Relaxed structures: Cs2Rb2HgBi2

In Cs2Rb2HgBi2, a fraction x of the Hg atoms was replaced by Zn. Every composition used one cell of 14 atoms with 2 of these sites, and the atoms and the lattice relaxed.

Cs2Rb2HgBi2 (started in R-3m), relaxed in PBEsol:
{"group": "C2/m", "cell": {"a": 11.0, "b": 6.351, "c": 11.232, "beta": 109.06}, "sites": [["Bi", "4i", 0.086, 0, 0.2579], ["Cs", "4i", 0.2062, 0, 0.6186], ["Hg", "2a", 0, 0, 0], ["Rb", "4i", 0.1201, 0.5, 0.8604]]}

Cs2Rb2HgBi2 (R-3m), relaxed in r2SCAN+SOC:
{"group": "R-3m", "cell": {"a": 6.416, "c": 32.38}, "sites": [["Bi", "6c", 0, 0, 0.0853], ["Cs", "6c", 0, 0, 0.2061], ["Hg", "3a", 0, 0, 0], ["Rb", "6c", 0, 0, 0.3775]]}

Cs4Rb4ZnHgBi4 (C2/m), relaxed in PBEsol:
{"group": "C2/m", "cell": {"a": 21.24, "b": 6.337, "c": 10.984, "beta": 99.97}, "sites": [["Bi", "4i", 0.1223, 0, 0.0392], ["Bi", "4i", 0.1305, 0.5, 0.5444], ["Cs", "4i", 0.1888, 0, 0.3918], ["Cs", "4i", 0.1907, 0.5, 0.9009], ["Hg", "2d", 0, 0.5, 0.5], ["Rb", "4i", 0.0636, 0.5, 0.1884], ["Rb", "4i", 0.0689, 0, 0.6883], ["Zn", "2a", 0, 0, 0]]}

Cs4Rb4ZnHgBi4 (C2/m), relaxed in r2SCAN:
{"group": "C2/m", "cell": {"a": 21.57, "b": 6.425, "c": 11.136, "beta": 99.99}, "sites": [["Bi", "4i", 0.1205, 0, 0.0383], ["Bi", "4i", 0.1291, 0.5, 0.5441], ["Cs", "4i", 0.1893, 0, 0.3915], ["Cs", "4i", 0.1911, 0.5, 0.9015], ["Hg", "2d", 0, 0.5, 0.5], ["Rb", "4i", 0.0614, 0.5, 0.188], ["Rb", "4i", 0.0671, 0, 0.6872], ["Zn", "2a", 0, 0, 0]]}

Cs4Rb4ZnHgBi4 (C2/m), relaxed in r2SCAN+SOC:
{"group": "C2/m", "cell": {"a": 21.58, "b": 6.413, "c": 11.117, "beta": 100.0}, "sites": [["Bi", "4i", 0.121, 0, 0.0382], ["Bi", "4i", 0.1297, 0.5, 0.544], ["Cs", "4i", 0.189, 0, 0.3909], ["Cs", "4i", 0.1907, 0.5, 0.9015], ["Hg", "2d", 0, 0.5, 0.5], ["Rb", "4i", 0.0609, 0.5, 0.1883], ["Rb", "4i", 0.0664, 0, 0.6862], ["Zn", "2a", 0, 0, 0]]}

Cs2Rb2ZnBi2 (R-3m), relaxed in HSE06:
{"group": "R-3m", "cell": {"a": 6.466, "c": 31.362}, "sites": [["Bi", "6c", 0, 0, 0.082], ["Cs", "6c", 0, 0, 0.2078], ["Rb", "6c", 0, 0, 0.3773], ["Zn", "3a", 0, 0, 0]]}

Cs2Rb2ZnBi2 (started in R-3m), relaxed in PBEsol:
{"group": "C2/m", "cell": {"a": 10.955, "b": 6.326, "c": 10.933, "beta": 109.52}, "sites": [["Bi", "4i", 0.0825, 0, 0.2475], ["Cs", "4i", 0.2072, 0, 0.6215], ["Rb", "4i", 0.125, 0.5, 0.8749], ["Zn", "2a", 0, 0, 0]]}

Cs2Rb2ZnBi2 (started in R-3m), relaxed in r2SCAN:
{"group": "C2/m", "cell": {"a": 11.116, "b": 6.418, "c": 11.088, "beta": 109.53}, "sites": [["Bi", "4i", 0.0814, 0, 0.2443], ["Cs", "4i", 0.2069, 0, 0.6207], ["Rb", "4i", 0.1263, 0.5, 0.8788], ["Zn", "2a", 0, 0, 0]]}

Cs2Rb2ZnBi2 (R-3m), relaxed in r2SCAN+SOC:
{"group": "R-3m", "cell": {"a": 6.414, "c": 31.37}, "sites": [["Bi", "6c", 0, 0, 0.0818], ["Cs", "6c", 0, 0, 0.2071], ["Rb", "6c", 0, 0, 0.3739], ["Zn", "3a", 0, 0, 0]]}
